Relaxed structures: MoIr3

In MoIr3, one Mo atom in 6 was replaced by Ti, Fe or In. All runs used one cell of 24 atoms, in which the atoms and the lattice relaxed.

Ti substituting for Mo in MoIr3 (P63/mmc), 1 in 6, relaxed in r2SCAN (VASP):
{"group": "R32", "cell": {"a": 9.538, "c": 13.191}, "sites": [["Ir", "9d", 0, 0.5002, 0], ["Ir", "9e", 0, 0.833, 0.5], ["Ir", "18f", 0.0001, 0.8321, 0.833], ["Ir", "18f", 0.0006, 0.5001, 0.3331], ["Mo", "6c", 0, 0, 0.332], ["Mo", "9e", 0, 0.334, 0.5], ["Ti", "3a", 0, 0, 0]]}

Ti substituting for Mo in MoIr3 (P63/mmc), 1 in 6, relaxed in PBEsol (VASP):
{"group": "R32", "cell": {"a": 9.487, "c": 13.123}, "sites": [["Ir", "9d", 0, 0.5002, 0], ["Ir", "9e", 0, 0.833, 0.5], ["Ir", "18f", 0.0002, 0.8323, 0.8331], ["Ir", "18f", 0.0005, 0.5001, 0.3331], ["Mo", "6c", 0, 0, 0.3321], ["Mo", "9e", 0, 0.334, 0.5], ["Ti", "3a", 0, 0, 0]]}

Fe substituting for Mo in MoIr3 (P63/mmc), 1 in 6, spin-polarized, relaxed in r2SCAN (VASP):
{"group": "R32", "cell": {"a": 9.521, "c": 13.182}, "sites": [["Fe", "3b", 0, 0, 0.5], ["Ir", "9d", 0, 0.8327, 0], ["Ir", "9e", 0, 0.5007, 0.5], ["Ir", "18f", 0, 0.8328, 0.6673], ["Ir", "18f", 0.0003, 0.5002, 0.8333], ["Mo", "6c", 0, 0, 0.1684], ["Mo", "9d", 0, 0.3337, 0]]}

Fe substituting for Mo in MoIr3 (P63/mmc), 1 in 6, spin-polarized, relaxed in PBEsol (VASP):
{"group": "R32", "cell": {"a": 9.467, "c": 13.109}, "sites": [["Fe", "3a", 0, 0, 0], ["Ir", "9d", 0, 0.5007, 0], ["Ir", "9e", 0, 0.8325, 0.5], ["Ir", "18f", 0, 0.8333, 0.1671], ["Ir", "18f", 0.0002, 0.5004, 0.6666], ["Mo", "6c", 0, 0, 0.3319], ["Mo", "9e", 0, 0.3336, 0.5]]}

In substituting for Mo in MoIr3 (P63/mmc), 1 in 6, relaxed in r2SCAN (VASP):
{"group": "R32", "cell": {"a": 9.568, "c": 13.275}, "sites": [["In", "3b", 0, 0, 0.5], ["Ir", "9d", 0, 0.8331, 0], ["Ir", "9e", 0, 0.5011, 0.5], ["Ir", "18f", 0.0002, 0.8297, 0.6697], ["Ir", "18f", 0.0057, 0.5022, 0.8326], ["Mo", "6c", 0, 0, 0.1688], ["Mo", "9d", 0, 0.3337, 0]]}

In substituting for Mo in MoIr3 (P63/mmc), 1 in 6, relaxed in PBEsol (VASP):
{"group": "R32", "cell": {"a": 9.517, "c": 13.208}, "sites": [["In", "3a", 0, 0, 0], ["Ir", "9d", 0, 0.501, 0], ["Ir", "9e", 0, 0.8331, 0.5], ["Ir", "18f", 0.0001, 0.8298, 0.1696], ["Ir", "18f", 0.0056, 0.5023, 0.3326], ["Mo", "6c", 0, 0, 0.3313], ["Mo", "9e", 0, 0.3337, 0.5]]}
